Relaxed structures: LiBiS

In LiBiS, a fraction x of the S atoms was replaced by Se. Every composition used one cell of 12 atoms with 4 of these sites, and the atoms and the lattice relaxed.

LiBiS (P21/m), relaxed in r2SCAN (VASP):
{"group": "P2_1/m", "cell": {"a": 4.635, "b": 4.543, "c": 7.089, "beta": 90.44}, "sites": [["Bi", "2e", 0.2227, 0.25, 0.5003], ["Li", "2e", 0.2478, 0.75, 0.9981], ["S", "2e", 0.2536, 0.25, 0.1418]]}

LiBiS (P21/m), relaxed in PBEsol (GPAW):
{"group": "P2_1/m", "cell": {"a": 4.576, "b": 4.511, "c": 7.008, "beta": 91.28}, "sites": [["Bi", "2e", 0.2275, 0.25, 0.5063], ["Li", "2e", 0.2457, 0.75, 0.9979], ["S", "2e", 0.2586, 0.25, 0.144]]}

LiBiS (P21/m), relaxed in SOGGA (VASP):
{"group": "P2_1/m", "cell": {"a": 4.533, "b": 4.482, "c": 6.889, "beta": 92.06}, "sites": [["Bi", "2e", 0.2293, 0.25, 0.5126], ["Li", "2e", 0.245, 0.75, 0.9997], ["S", "2e", 0.2625, 0.25, 0.1443]]}

Li4Bi4SeS3 (Cm), relaxed in PBEsol (GPAW):
{"group": "Cm", "cell": {"a": 9.183, "b": 9.039, "c": 8.398, "beta": 121.87}, "sites": [["Bi", "2a", 0.0153, 0.5, 0.5007], ["Bi", "2a", 0.0265, 0, 0.5222], ["Bi", "4b", 0.2401, 0.2481, 0.4972], ["Li", "2a", 0.0005, 0, 0.9974], ["Li", "2a", 0.4881, 0, 0.9969], ["Li", "4b", 0.2472, 0.244, 0.9922], ["S", "2a", 0.3167, 0, 0.1446], ["S", "4b", 0.4303, 0.2503, 0.8542], ["Se", "2a", 0.3178, 0.5, 0.151]]}

Li4Bi4SeS3 (Cm), relaxed in SOGGA (VASP):
{"group": "Cm", "cell": {"a": 9.111, "b": 8.958, "c": 8.202, "beta": 121.68}, "sites": [["Bi", "2a", 0.0388, 0.5, 0.5063], ["Bi", "2a", 0.0568, 0, 0.5234], ["Bi", "4b", 0.2627, 0.2531, 0.4882], ["Li", "2a", 0.4734, 0, 0.997], ["Li", "2a", 0.4879, 0.5, 0.9997], ["Li", "4b", 0.2341, 0.2435, 0.9908], ["S", "2a", 0.3053, 0, 0.15], ["S", "4b", 0.4203, 0.2503, 0.8553], ["Se", "2a", 0.3037, 0.5, 0.155]]}

Li2Bi2SeS (Pm), relaxed in r2SCAN (VASP):
{"group": "Pm", "cell": {"a": 4.671, "b": 4.567, "c": 7.34, "beta": 90.5}, "sites": [["Bi", "1a", 0.2072, 0, 0.5099], ["Bi", "1b", 0.7664, 0.5, 0.5065], ["Li", "1a", 0.7625, 0, 0.9927], ["Li", "1b", 0.2505, 0.5, 0.9878], ["S", "1b", 0.75, 0.5, 0.8546], ["Se", "1a", 0.2633, 0, 0.1486]]}

Li2Bi2SeS (Pm), relaxed in PBEsol (GPAW):
{"group": "Pm", "cell": {"a": 4.605, "b": 4.522, "c": 7.221, "beta": 91.6}, "sites": [["Bi", "1a", 0.1689, 0, 0.515], ["Bi", "1b", 0.7182, 0.5, 0.4978], ["Li", "1a", 0.7867, 0, 0.9927], ["Li", "1b", 0.2707, 0.5, 0.9856], ["S", "1b", 0.7639, 0.5, 0.8531], ["Se", "1a", 0.2916, 0, 0.1558]]}

Li2Bi2SeS (Pm), relaxed in SOGGA (VASP):
{"group": "Pm", "cell": {"a": 4.568, "b": 4.481, "c": 7.099, "beta": 92.26}, "sites": [["Bi", "1a", 0.1581, 0, 0.5207], ["Bi", "1b", 0.7034, 0.5, 0.4908], ["Li", "1a", 0.7936, 0, 0.9926], ["Li", "1b", 0.276, 0.5, 0.9841], ["S", "1b", 0.767, 0.5, 0.8532], ["Se", "1a", 0.3018, 0, 0.1586]]}

Li4Bi4Se3S (Cm), relaxed in PBEsol (GPAW):
{"group": "Cm", "cell": {"a": 9.247, "b": 9.069, "c": 8.581, "beta": 121.31}, "sites": [["Bi", "2a", 0.0114, 0.5, 0.4796], ["Bi", "2a", 0.0178, 0, 0.5049], ["Bi", "4b", 0.3001, 0.2438, 0.511], ["Li", "2a", 0.4771, 0, 0.9906], ["Li", "2a", 0.4893, 0.5, 0.9907], ["Li", "4b", 0.2289, 0.2438, 0.9986], ["S", "2a", 0.1683, 0, 0.8548], ["Se", "2a", 0.1642, 0.5, 0.8456], ["Se", "4b", 0.057, 0.25, 0.1574]]}

Li4Bi4Se3S (Cm), relaxed in SOGGA (VASP):
{"group": "Cm", "cell": {"a": 9.166, "b": 8.981, "c": 8.42, "beta": 121.18}, "sites": [["Bi", "2a", 0.0184, 0, 0.5012], ["Bi", "2a", 0.0233, 0.5, 0.467], ["Bi", "4b", 0.3115, 0.2346, 0.5169], ["Li", "2a", 0.4717, 0, 0.9883], ["Li", "2a", 0.4838, 0.5, 0.9898], ["Li", "4b", 0.2247, 0.2446, 0.9996], ["S", "2a", 0.1663, 0, 0.8577], ["Se", "2a", 0.158, 0.5, 0.8409], ["Se", "4b", 0.0531, 0.2508, 0.1611]]}

LiBiSe (P21/m), relaxed in r2SCAN (VASP):
{"group": "P2_1/m", "cell": {"a": 4.719, "b": 4.592, "c": 7.595, "beta": 90.08}, "sites": [["Bi", "2e", 0.2172, 0.25, 0.5022], ["Li", "2e", 0.2454, 0.75, 0.9959], ["Se", "2e", 0.2548, 0.25, 0.1506]]}

LiBiSe (P21/m), relaxed in PBEsol (GPAW):
{"group": "P2_1/m", "cell": {"a": 4.643, "b": 4.546, "c": 7.492, "beta": 91.22}, "sites": [["Bi", "2e", 0.2229, 0.25, 0.51], ["Li", "2e", 0.2401, 0.75, 0.9962], ["Se", "2e", 0.2648, 0.25, 0.1544]]}

LiBiSe (P21/m), relaxed in SOGGA (VASP):
{"group": "P2_1/m", "cell": {"a": 4.601, "b": 4.505, "c": 7.361, "beta": 92.26}, "sites": [["Bi", "2e", 0.2248, 0.25, 0.5183], ["Li", "2e", 0.2363, 0.75, 0.9962], ["Se", "2e", 0.2729, 0.25, 0.1562]]}
